Relaxed structures: W2MoCo

In W2MoCo, every Co atom was replaced by Rh or Pt. Each began in the structure of W2MoCo, and the atoms and the lattice relaxed within its symmetry.

W2MoCo (R-3m), spin-polarized, unstable to distortion according to a learned potential, relaxed in PBEsol:
{"group": "R-3m", "cell": {"a": 2.714, "c": 27.331}, "sites": [["Co", "3a", 0, 0, 0], ["Mo", "3b", 0, 0, 0.5], ["W", "6c", 0, 0, 0.2569]]}

W2MoRh (R-3m), unstable to distortion according to a learned potential, relaxed in PBEsol:
{"group": "R-3m", "cell": {"a": 2.744, "c": 28.027}, "sites": [["Mo", "3b", 0, 0, 0.5], ["Rh", "3a", 0, 0, 0], ["W", "6c", 0, 0, 0.2538]]}

W2MoPt (R-3m), unstable to distortion according to a learned potential, relaxed in PBEsol:
{"group": "R-3m", "cell": {"a": 2.753, "c": 28.407}, "sites": [["Mo", "3b", 0, 0, 0.5], ["Pt", "3a", 0, 0, 0], ["W", "6c", 0, 0, 0.2523]]}

W2MoRh (R-3m), held on the lattice of W2MoCo, relaxed in r2SCAN:
{"group": "R-3m", "cell": {"a": 2.724, "c": 27.916}, "sites": [["Mo", "3b", 0, 0, 0.5], ["Rh", "3a", 0, 0, 0], ["W", "6c", 0, 0, 0.2538]]}

W2MoRh (R-3m), held on the lattice of W2MoCo, relaxed in PBEsol:
{"group": "R-3m", "cell": {"a": 2.714, "c": 27.331}, "sites": [["Mo", "3b", 0, 0, 0.5], ["Rh", "3a", 0, 0, 0], ["W", "6c", 0, 0, 0.2534]]}
